Crystal record: RhCo (C2/m)

The starting structure is that of Co (P6_3/mmc), with 1/2 of the Co replaced by Rh in one ordered arrangement.

We optimised the atoms and lattice with plane-wave PBEsol, keeping the symmetry. For comparison we relaxed it with the machine-learned potential MACE-MPA-0.

Computing times, on virtual CPUs of a shared Intel Xeon (Granite Rapids) server
Method | k-points | One run
PBEsol | 15×10×15 | 50 s on 12 CPUs
MACE-MPA-0 | n/a | under 1 s on 1 CPU
One run is the wall time to compute the 4-atom cell from scratch, at fixed geometry with those k-points, plus any analysis of its bands, orbitals and charges, which differs between methods.

The density of states is a broadened average over interpolated bands, and can be 20% or more from the value at the Fermi level itself. The Fermi velocity is from interpolated bands, which at times puts it 10 to 20% too low. Bulk RhCo was computed with parallel spins. At its relaxed geometry under PBEsol, the lower of two antiparallel starts ends about 30 meV per magnetic atom higher, and no other order was tried.

The crystal is monoclinic (C2/m). Its primitive cell in POSCAR format:
RhCo
1.0
0 2.622 0
-2.113 0 3.9294
2.6246 -1.311 3.9047
Co Rh
2 2
Direct
0.1301 0.2024 0.2602
0.8699 0.7976 0.7398
0.6215 0.7057 0.243
0.3785 0.2943 0.757

Formation energy (eV/atom): PBEsol gives 0.056, MACE-MPA-0 gives 0.047
Spin moment per atom (μB): PBEsol gives 1.07
Volume per atom (Å³): PBEsol gives 12.17, MACE-MPA-0 gives 12.76
Bulk modulus (GPa): MACE-MPA-0 gives 222
Density of states at E_F (states/eV per atom): PBEsol gives 1.33
Highest phonon at Γ (cm⁻¹): PBEsol gives 295, MACE-MPA-0 gives 247
Mean Fermi velocity (10⁵ m/s): PBEsol gives 2.7

It has no band gap in PBEsol, and the states at the Fermi level are mainly Co d and Rh d.

A sample of this composition has been made, with a cell that fits Fm-3m (Koester and Horn, 1952).

At 0 K, PBEsol finds no imaginary vibration at the zone centre. In PBEsol it is unstable against its elements.